Relaxed structures: Ba2TiSnO6

Biaxial strain was applied to Ba2TiSnO6 in the (001) plane. Positive strain is tensile. The atoms and the rest of the lattice relaxed, so that the only stress is the imposed one.

Ba2TiSnO6 (Fm-3m), -0.8% biaxial strain in the (001) plane, relaxed in PBEsol (VASP):
{"group": "I4/mmm", "cell": {"a": 5.678, "c": 8.139}, "sites": [["Ba", "4d", 0, 0.5, 0.25], ["O", "4e", 0, 0, 0.2437], ["O", "8h", 0.2435, 0.2435, 0], ["Sn", "2b", 0, 0, 0.5], ["Ti", "2a", 0, 0, 0]]}

Ba2TiSnO6 (Fm-3m), -0.8% biaxial strain in the (001) plane, relaxed in PBE (SIESTA):
{"group": "I4/mmm", "cell": {"a": 5.774, "c": 8.276}, "sites": [["Ba", "4d", 0, 0.5, 0.25], ["O", "4e", 0, 0, 0.2426], ["O", "8h", 0.2422, 0.2422, 0], ["Sn", "2b", 0, 0, 0.5], ["Ti", "2a", 0, 0, 0]]}

Ba2TiSnO6 (Fm-3m), +0.8% biaxial strain in the (001) plane, relaxed in PBEsol (VASP):
{"group": "I4/mmm", "cell": {"a": 5.769, "c": 8.052}, "sites": [["Ba", "4d", 0, 0.5, 0.25], ["O", "4e", 0, 0, 0.2433], ["O", "8h", 0.2436, 0.2436, 0], ["Sn", "2b", 0, 0, 0.5], ["Ti", "2a", 0, 0, 0]]}

Ba2TiSnO6 (Fm-3m), +0.8% biaxial strain in the (001) plane, relaxed in PBE (SIESTA):
{"group": "I4/mmm", "cell": {"a": 5.867, "c": 8.191}, "sites": [["Ba", "4d", 0, 0.5, 0.25], ["O", "4e", 0, 0, 0.242], ["O", "8h", 0.2424, 0.2424, 0], ["Sn", "2b", 0, 0, 0.5], ["Ti", "2a", 0, 0, 0]]}

Ba2TiSnO6 (Fm-3m), +1.6% biaxial strain in the (001) plane, relaxed in PBEsol (VASP):
{"group": "I4/mmm", "cell": {"a": 5.815, "c": 8.012}, "sites": [["Ba", "4d", 0, 0.5, 0.25], ["O", "4e", 0, 0, 0.2432], ["O", "8h", 0.2436, 0.2436, 0], ["Sn", "2b", 0, 0, 0.5], ["Ti", "2a", 0, 0, 0]]}

Ba2TiSnO6 (Fm-3m), +1.6% biaxial strain in the (001) plane, relaxed in r2SCAN (VASP):
{"group": "I4/mmm", "cell": {"a": 5.84, "c": 8.043}, "sites": [["Ba", "4d", 0, 0.5, 0.25], ["O", "4e", 0, 0, 0.2439], ["O", "8h", 0.2446, 0.2446, 0], ["Sn", "2b", 0, 0, 0.5], ["Ti", "2a", 0, 0, 0]]}

Ba2TiSnO6 (Fm-3m), +1.6% biaxial strain in the (001) plane, relaxed in PBE (SIESTA):
{"group": "I4/mmm", "cell": {"a": 5.914, "c": 8.151}, "sites": [["Ba", "4d", 0, 0.5, 0.25], ["O", "4e", 0, 0, 0.2416], ["O", "8h", 0.2425, 0.2425, 0], ["Sn", "2b", 0, 0, 0.5], ["Ti", "2a", 0, 0, 0]]}

Ba2TiSnO6 (Fm-3m), +1.6% biaxial strain in the (001) plane, other dimensions held, relaxed in PBEsol (VASP):
{"group": "I4/mmm", "cell": {"a": 5.815, "c": 8.094}, "sites": [["Ba", "4d", 0, 0.5, 0.25], ["O", "4e", 0, 0, 0.2432], ["O", "8h", 0.2435, 0.2435, 0], ["Sn", "2b", 0, 0, 0.5], ["Ti", "2a", 0, 0, 0]]}

Ba2TiSnO6 (Fm-3m), +1.6% biaxial strain in the (001) plane, other dimensions held, relaxed in PBE (SIESTA):
{"group": "I4/mmm", "cell": {"a": 5.914, "c": 8.232}, "sites": [["Ba", "4d", 0, 0.5, 0.25], ["O", "4e", 0, 0, 0.2418], ["O", "8h", 0.2423, 0.2423, 0], ["Sn", "2b", 0, 0, 0.5], ["Ti", "2a", 0, 0, 0]]}
